Relaxed structures: AuAgAl

Films of AuAgAl with (11-20) faces were cut to different thicknesses. Each has the bulk's composition, and bare surfaces. The in-plane lattice was held at the bulk's, and all atoms relaxed.

AuAgAl (R3m), relaxed in PBEsol (GPAW):
{"group": "R3m", "cell": {"a": 2.976, "c": 19.391}, "sites": [["Ag", "3a", 0, 0, 0.0048], ["Al", "3a", 0, 0, 0.7789], ["Au", "3a", 0, 0, 0.2163]]}

The (11-20) surface of AuAgAl (R3m), 4.4 Å film, relaxed in PBEsol (GPAW):
9
Lattice="6.6882 -0.0043 0 -1.3212 4.9828 0 0 0 15.9665" pbc="T T F"
Au 1.957 1.505 6.518
Al 3.49 3.481 6.479
Ag 5.946 2.478 6.583
Al 4.156 1.008 7.983
Au 1.304 3.989 7.983
Ag 5.277 4.962 7.983
Au 1.957 1.505 9.449
Ag 5.946 2.478 9.383
Al 3.49 3.481 9.487

The (11-20) surface of AuAgAl (R3m), 5.9 Å film, relaxed in PBEsol (GPAW):
12
Lattice="6.6882 -0.0043 0 -1.3212 4.9828 0 0 0 17.4497" pbc="T T F"
Al 3.528 3.467 6.601
Au 1.915 1.504 6.713
Ag 5.949 2.471 6.662
Au 1.304 3.999 7.763
Al 4.169 1.023 7.863
Ag 5.265 4.958 7.874
Ag 5.926 2.467 9.575
Al 3.508 3.514 9.586
Au 1.964 1.508 9.686
Au 1.254 3.996 10.736
Al 4.188 0.976 10.849
Ag 5.288 4.963 10.788

The (11-20) surface of AuAgAl (R3m), 7.4 Å film, relaxed in PBEsol (GPAW):
15
Lattice="6.6882 -0.0043 0 -1.3212 4.9828 0 0 0 18.9329" pbc="T T F"
Al 3.5 3.469 6.48
Au 1.903 1.487 6.583
Ag 5.952 2.522 6.614
Al 4.157 1.058 7.84
Au 1.337 3.96 7.883
Ag 5.255 4.97 7.94
Au 1.994 1.378 9.466
Ag 5.972 2.483 9.466
Al 3.48 3.517 9.466
Au 1.337 3.96 11.05
Ag 5.255 4.97 10.993
Al 4.157 1.058 11.093
Au 1.903 1.487 12.35
Ag 5.952 2.522 12.319
Al 3.5 3.469 12.453
